Relaxed structures: Nb2RhCo

Films of Nb2RhCo with (110) faces were cut to different thicknesses. Each has the bulk's composition, and bare surfaces. The in-plane lattice was held at the bulk's, and all atoms relaxed.

Nb2RhCo (P4/mmm), relaxed in r2SCAN+rVV10:
{"group": "P4/mmm", "cell": {"a": 2.802, "c": 7.448}, "sites": [["Co", "1c", 0.5, 0.5, 0], ["Nb", "2g", 0, 0, 0.2369], ["Rh", "1d", 0.5, 0.5, 0.5]]}

The (110) surface of Nb2RhCo (P4/mmm), 4.0 Å film, relaxed in r2SCAN:
8
Lattice="7.4679 0 0 0 3.9735 0 0 0 14.9756" pbc="T T F"
Nb 1.746 1.987 6.482
Nb 5.722 1.987 6.482
Rh 3.734 0 6.638
Co 0 0 6.761
Co 0 1.987 8.214
Rh 3.734 1.987 8.338
Nb 1.746 0 8.494
Nb 5.722 0 8.494

The (110) surface of Nb2RhCo (P4/mmm), 4.0 Å film, relaxed in PBEsol:
8
Lattice="7.4124 0 0 0 3.9512 0 0 0 14.9756" pbc="T T F"
Nb 1.752 1.976 6.493
Nb 5.66 1.976 6.493
Rh 3.706 0 6.64
Co 0 0 6.769
Co 0 1.976 8.207
Rh 3.706 1.976 8.336
Nb 1.752 0 8.482
Nb 5.66 0 8.482

The (110) surface of Nb2RhCo (P4/mmm), 4.0 Å film, relaxed in r2SCAN+rVV10:
8
Lattice="7.4474 0 0 0 3.9627 0 0 0 14.9756" pbc="T T F"
Nb 1.742 1.981 6.473
Nb 5.706 1.981 6.473
Rh 3.724 0 6.637
Co 0 0 6.761
Co 0 1.981 8.215
Rh 3.724 1.981 8.338
Nb 1.742 0 8.502
Nb 5.706 0 8.502

The (110) surface of Nb2RhCo (P4/mmm), 5.9 Å film, relaxed in r2SCAN:
12
Lattice="7.4679 0 0 0 3.9735 0 0 0 16.9511" pbc="T T F"
Rh 3.734 0 6.538
Nb 1.621 1.987 6.495
Nb 5.847 1.987 6.495
Co 0 0 6.707
Nb 1.864 0 8.476
Nb 5.604 0 8.476
Co 0 1.987 8.476
Rh 3.734 1.987 8.476
Co 0 0 10.244
Rh 3.734 0 10.413
Nb 1.621 1.987 10.456
Nb 5.847 1.987 10.456

The (110) surface of Nb2RhCo (P4/mmm), 5.9 Å film, relaxed in PBEsol:
12
Lattice="7.4124 0 0 0 3.9512 0 0 0 16.9511" pbc="T T F"
Rh 3.706 0 6.548
Nb 1.638 1.976 6.515
Nb 5.775 1.976 6.515
Co 0 0 6.697
Nb 1.831 0 8.476
Nb 5.582 0 8.476
Co 0 1.976 8.476
Rh 3.706 1.976 8.476
Co 0 0 10.254
Rh 3.706 0 10.403
Nb 1.638 1.976 10.436
Nb 5.775 1.976 10.436

The (110) surface of Nb2RhCo (P4/mmm), 5.9 Å film, relaxed in r2SCAN+rVV10:
12
Lattice="7.4474 0 0 0 3.9627 0 0 0 16.9511" pbc="T T F"
Rh 3.724 0 6.539
Nb 1.623 1.981 6.489
Nb 5.825 1.981 6.489
Co 0 0 6.707
Nb 1.853 0 8.476
Nb 5.595 0 8.476
Co 0 1.981 8.476
Rh 3.724 1.981 8.476
Co 0 0 10.244
Rh 3.724 0 10.413
Nb 1.623 1.981 10.462
Nb 5.825 1.981 10.462

The (110) surface of Nb2RhCo (P4/mmm), 7.9 Å film, relaxed in r2SCAN:
16
Lattice="7.4679 0 0 0 3.9735 0 0 0 18.9267" pbc="T T F"
Rh 3.734 0 6.534
Nb 1.599 1.987 6.488
Nb 5.869 1.987 6.488
Co 0 0 6.715
Rh 3.734 1.987 8.399
Nb 1.82 0 8.494
Nb 5.648 0 8.494
Co 0 1.987 8.469
Nb 1.82 1.987 10.432
Nb 5.648 1.987 10.432
Co 0 0 10.458
Rh 3.734 0 10.528
Co 0 1.987 12.211
Nb 1.599 0 12.439
Nb 5.869 0 12.439
Rh 3.734 1.987 12.392

The (110) surface of Nb2RhCo (P4/mmm), 7.9 Å film, relaxed in PBEsol:
16
Lattice="7.4124 0 0 0 3.9512 0 0 0 18.9267" pbc="T T F"
Rh 3.706 0 6.55
Nb 1.613 1.976 6.511
Nb 5.799 1.976 6.511
Co 0 0 6.715
Rh 3.706 1.976 8.411
Nb 1.798 0 8.502
Nb 5.614 0 8.502
Co 0 1.976 8.47
Nb 1.798 1.976 10.424
Nb 5.614 1.976 10.424
Co 0 0 10.456
Rh 3.706 0 10.516
Co 0 1.976 12.212
Nb 1.613 0 12.415
Nb 5.799 0 12.415
Rh 3.706 1.976 12.377

The (110) surface of Nb2RhCo (P4/mmm), 7.9 Å film, relaxed in r2SCAN+rVV10:
16
Lattice="7.4474 0 0 0 3.9627 0 0 0 18.9267" pbc="T T F"
Rh 3.724 0 6.536
Nb 1.602 1.981 6.481
Nb 5.845 1.981 6.481
Co 0 0 6.718
Rh 3.724 1.981 8.404
Nb 1.811 0 8.495
Nb 5.636 0 8.495
Co 0 1.981 8.472
Nb 1.811 1.981 10.431
Nb 5.636 1.981 10.431
Co 0 0 10.455
Rh 3.724 0 10.523
Co 0 1.981 12.209
Nb 1.602 0 12.446
Nb 5.845 0 12.446
Rh 3.724 1.981 12.391
